Relaxed structures: NbN

In NbN, one N atom in 18 was replaced by B, As or Se. All runs used one cell of 36 atoms, in which the atoms and the lattice relaxed.

NbN (P63/mmc), relaxed in vdW-DF3-opt1 (Quantum ESPRESSO):
{"group": "P6_3/mmc", "cell": {"a": 2.967, "c": 5.537}, "sites": [["N", "2a", 0, 0, 0], ["Nb", "2c", "1/3", "2/3", 0.25]]}

NbN (P63/mmc), relaxed in r2SCAN+D3(BJ) (our DFT code):
{"group": "P6_3/mmc", "cell": {"a": 2.959, "c": 5.558}, "sites": [["N", "2a", 0, 0, 0], ["Nb", "2c", "1/3", "2/3", 0.25]]}

B substituting for N in NbN (P63/mmc), 1 in 18, relaxed in r2SCAN (our DFT code):
{"group": "R-3m", "cell": {"a": 8.96, "c": 16.66}, "sites": [["B", "3a", 0, 0, 0], ["N", "3b", 0, 0, 0.5], ["N", "6c", 0, 0, 0.1674], ["N", "6c", 0, 0, 0.333], ["N", "18f", 0, 0.3356, 0], ["N", "18g", 0, 0.33, 0.5], ["Nb", "18h", 0.1094, 0.5547, 0.584], ["Nb", "18h", 0.1107, 0.2214, 0.5835], ["Nb", "18h", 0.1109, 0.5555, 0.9162]]}

B substituting for N in NbN (P63/mmc), 1 in 18, relaxed in PBEsol (our DFT code):
{"group": "R-3m", "cell": {"a": 8.922, "c": 16.458}, "sites": [["B", "3a", 0, 0, 0], ["N", "3b", 0, 0, 0.5], ["N", "6c", 0, 0, 0.1673], ["N", "6c", 0, 0, 0.333], ["N", "18f", 0, 0.3352, 0], ["N", "18g", 0, 0.3299, 0.5], ["Nb", "18h", 0.1088, 0.5544, 0.5837], ["Nb", "18h", 0.1107, 0.2214, 0.5836], ["Nb", "18h", 0.111, 0.5555, 0.9162]]}

B substituting for N in NbN (P63/mmc), 1 in 18, relaxed in vdW-DF3-opt1 (Quantum ESPRESSO):
{"group": "R-3m", "cell": {"a": 8.946, "c": 16.553}, "sites": [["B", "3a", 0, 0, 0], ["N", "3b", 0, 0, 0.5], ["N", "6c", 0, 0, 0.1672], ["N", "6c", 0, 0, 0.333], ["N", "18f", 0, 0.3353, 0], ["N", "18g", 0, 0.33, 0.5], ["Nb", "18h", 0.109, 0.5545, 0.5838], ["Nb", "18h", 0.1107, 0.2214, 0.5836], ["Nb", "18h", 0.111, 0.5555, 0.9162]]}

B substituting for N in NbN (P63/mmc), 1 in 18, relaxed in r2SCAN+D3(BJ) (our DFT code):
{"group": "R-3m", "cell": {"a": 8.927, "c": 16.597}, "sites": [["B", "3a", 0, 0, 0], ["N", "3b", 0, 0, 0.5], ["N", "6c", 0, 0, 0.1673], ["N", "6c", 0, 0, 0.333], ["N", "18f", 0, 0.3356, 0], ["N", "18g", 0, 0.3301, 0.5], ["Nb", "18h", 0.1093, 0.5547, 0.584], ["Nb", "18h", 0.1107, 0.2214, 0.5835], ["Nb", "18h", 0.1109, 0.5555, 0.9162]]}

B substituting for N in NbN (P63/mmc), 1 in 18, relaxed in HSE06 (our DFT code):
{"group": "R-3m", "cell": {"a": 8.906, "c": 16.534}, "sites": [["B", "3a", 0, 0, 0], ["N", "3b", 0, 0, 0.5], ["N", "6c", 0, 0, 0.1675], ["N", "6c", 0, 0, 0.333], ["N", "18f", 0, 0.3355, 0], ["N", "18g", 0, 0.33, 0.5], ["Nb", "18h", 0.1092, 0.5546, 0.5839], ["Nb", "18h", 0.1107, 0.2215, 0.5835], ["Nb", "18h", 0.1109, 0.5554, 0.9163]]}

B substituting for N in NbN (P63/mmc), 1 in 18, relaxed in HSE12s (our DFT code):
{"group": "R-3m", "cell": {"a": 8.886, "c": 16.491}, "sites": [["B", "3a", 0, 0, 0], ["N", "3b", 0, 0, 0.5], ["N", "6c", 0, 0, 0.1675], ["N", "6c", 0, 0, 0.333], ["N", "18f", 0, 0.3355, 0], ["N", "18g", 0, 0.33, 0.5], ["Nb", "18h", 0.1091, 0.5546, 0.5839], ["Nb", "18h", 0.1107, 0.2215, 0.5835], ["Nb", "18h", 0.1109, 0.5554, 0.9163]]}

As substituting for N in NbN (P63/mmc), 1 in 18, relaxed in r2SCAN (our DFT code):
{"group": "R-3m", "cell": {"a": 9.022, "c": 16.929}, "sites": [["As", "3a", 0, 0, 0], ["N", "3b", 0, 0, 0.5], ["N", "6c", 0, 0, 0.1705], ["N", "6c", 0, 0, 0.3345], ["N", "18f", 0, 0.3354, 0], ["N", "18g", 0, 0.3263, 0.5], ["Nb", "18h", 0.095, 0.5475, 0.5775], ["Nb", "18h", 0.1106, 0.2212, 0.5838], ["Nb", "18h", 0.111, 0.5555, 0.9175]]}

As substituting for N in NbN (P63/mmc), 1 in 18, relaxed in PBEsol (our DFT code):
{"group": "R-3m", "cell": {"a": 8.986, "c": 16.705}, "sites": [["As", "3a", 0, 0, 0], ["N", "3b", 0, 0, 0.5], ["N", "6c", 0, 0, 0.17], ["N", "6c", 0, 0, 0.3343], ["N", "18f", 0, 0.3348, 0], ["N", "18g", 0, 0.325, 0.5], ["Nb", "18h", 0.0944, 0.5472, 0.577], ["Nb", "18h", 0.1106, 0.2211, 0.5841], ["Nb", "18h", 0.1109, 0.5555, 0.9175]]}

As substituting for N in NbN (P63/mmc), 1 in 18, relaxed in vdW-DF3-opt1 (Quantum ESPRESSO):
{"group": "R-3m", "cell": {"a": 9.012, "c": 16.81}, "sites": [["As", "3a", 0, 0, 0], ["N", "3b", 0, 0, 0.5], ["N", "6c", 0, 0, 0.17], ["N", "6c", 0, 0, 0.3344], ["N", "18f", 0, 0.3349, 0], ["N", "18g", 0, 0.3251, 0.5], ["Nb", "18h", 0.0941, 0.547, 0.577], ["Nb", "18h", 0.1105, 0.2211, 0.584], ["Nb", "18h", 0.1109, 0.5555, 0.9175]]}

As substituting for N in NbN (P63/mmc), 1 in 18, relaxed in r2SCAN+D3(BJ) (our DFT code):
{"group": "R-3m", "cell": {"a": 8.988, "c": 16.863}, "sites": [["As", "3a", 0, 0, 0], ["N", "3b", 0, 0, 0.5], ["N", "6c", 0, 0, 0.1703], ["N", "6c", 0, 0, 0.3344], ["N", "18f", 0, 0.3353, 0], ["N", "18g", 0, 0.3262, 0.5], ["Nb", "18h", 0.0951, 0.5476, 0.5775], ["Nb", "18h", 0.1106, 0.2212, 0.5838], ["Nb", "18h", 0.111, 0.5555, 0.9175]]}

As substituting for N in NbN (P63/mmc), 1 in 18, relaxed in HSE06 (our DFT code):
{"group": "R-3m", "cell": {"a": 8.961, "c": 16.825}, "sites": [["As", "3a", 0, 0, 0], ["N", "3b", 0, 0, 0.5], ["N", "6c", 0, 0, 0.1705], ["N", "6c", 0, 0, 0.3344], ["N", "18f", 0, 0.3349, 0], ["N", "18g", 0, 0.3263, 0.5], ["Nb", "18h", 0.0955, 0.5477, 0.5774], ["Nb", "18h", 0.1107, 0.2214, 0.5838], ["Nb", "18h", 0.1109, 0.5555, 0.9176]]}

As substituting for N in NbN (P63/mmc), 1 in 18, relaxed in HSE12s (our DFT code):
{"group": "R-3m", "cell": {"a": 8.943, "c": 16.774}, "sites": [["As", "3a", 0, 0, 0], ["N", "3b", 0, 0, 0.5], ["N", "6c", 0, 0, 0.1706], ["N", "6c", 0, 0, 0.3344], ["N", "18f", 0, 0.335, 0], ["N", "18g", 0, 0.3263, 0.5], ["Nb", "18h", 0.0953, 0.5476, 0.5774], ["Nb", "18h", 0.1107, 0.2214, 0.5838], ["Nb", "18h", 0.111, 0.5555, 0.9176]]}

Se substituting for N in NbN (P63/mmc), 1 in 18, relaxed in r2SCAN (our DFT code):
{"group": "R-3m", "cell": {"a": 9.012, "c": 16.989}, "sites": [["N", "3b", 0, 0, 0.5], ["N", "6c", 0, 0, 0.1702], ["N", "6c", 0, 0, 0.3347], ["N", "18f", 0, 0.3344, 0], ["N", "18g", 0, 0.3264, 0.5], ["Nb", "18h", 0.0943, 0.5472, 0.5767], ["Nb", "18h", 0.1108, 0.2216, 0.5838], ["Nb", "18h", 0.1109, 0.5554, 0.9178], ["Se", "3a", 0, 0, 0]]}

Se substituting for N in NbN (P63/mmc), 1 in 18, relaxed in PBEsol (our DFT code):
{"group": "R-3m", "cell": {"a": 8.979, "c": 16.752}, "sites": [["N", "3b", 0, 0, 0.5], ["N", "6c", 0, 0, 0.1698], ["N", "6c", 0, 0, 0.3346], ["N", "18f", 0, 0.3336, 0], ["N", "18g", 0, 0.3247, 0.5], ["Nb", "18h", 0.0938, 0.5469, 0.5761], ["Nb", "18h", 0.1107, 0.2214, 0.5841], ["Nb", "18h", 0.1108, 0.5554, 0.9178], ["Se", "3a", 0, 0, 0]]}

Se substituting for N in NbN (P63/mmc), 1 in 18, relaxed in vdW-DF3-opt1 (Quantum ESPRESSO):
{"group": "R-3m", "cell": {"a": 9.001, "c": 16.862}, "sites": [["N", "3b", 0, 0, 0.5], ["N", "6c", 0, 0, 0.1698], ["N", "6c", 0, 0, 0.3346], ["N", "18f", 0, 0.3338, 0], ["N", "18g", 0, 0.325, 0.5], ["Nb", "18h", 0.0938, 0.5469, 0.5763], ["Nb", "18h", 0.1107, 0.2214, 0.584], ["Nb", "18h", 0.1108, 0.5554, 0.9178], ["Se", "3a", 0, 0, 0]]}

Se substituting for N in NbN (P63/mmc), 1 in 18, relaxed in r2SCAN+D3(BJ) (our DFT code):
{"group": "R-3m", "cell": {"a": 8.977, "c": 16.922}, "sites": [["N", "3b", 0, 0, 0.5], ["N", "6c", 0, 0, 0.1701], ["N", "6c", 0, 0, 0.3346], ["N", "18f", 0, 0.3343, 0], ["N", "18g", 0, 0.3262, 0.5], ["Nb", "18h", 0.0945, 0.5472, 0.5767], ["Nb", "18h", 0.1108, 0.2216, 0.5838], ["Nb", "18h", 0.1108, 0.5554, 0.9178], ["Se", "3a", 0, 0, 0]]}

Se substituting for N in NbN (P63/mmc), 1 in 18, relaxed in HSE06 (our DFT code):
{"group": "R-3m", "cell": {"a": 8.951, "c": 16.874}, "sites": [["N", "3b", 0, 0, 0.5], ["N", "6c", 0, 0, 0.1702], ["N", "6c", 0, 0, 0.3346], ["N", "18f", 0, 0.334, 0], ["N", "18g", 0, 0.3264, 0.5], ["Nb", "18h", 0.0947, 0.5474, 0.5768], ["Nb", "18h", 0.1108, 0.5554, 0.9178], ["Nb", "18h", 0.1109, 0.2217, 0.5838], ["Se", "3a", 0, 0, 0]]}

Se substituting for N in NbN (P63/mmc), 1 in 18, relaxed in HSE12s (our DFT code):
{"group": "R-3m", "cell": {"a": 8.932, "c": 16.826}, "sites": [["N", "3b", 0, 0, 0.5], ["N", "6c", 0, 0, 0.1703], ["N", "6c", 0, 0, 0.3346], ["N", "18f", 0, 0.3341, 0], ["N", "18g", 0, 0.3265, 0.5], ["Nb", "18h", 0.0947, 0.5473, 0.5768], ["Nb", "18h", 0.1107, 0.5554, 0.9178], ["Nb", "18h", 0.1108, 0.2217, 0.5838], ["Se", "3a", 0, 0, 0]]}
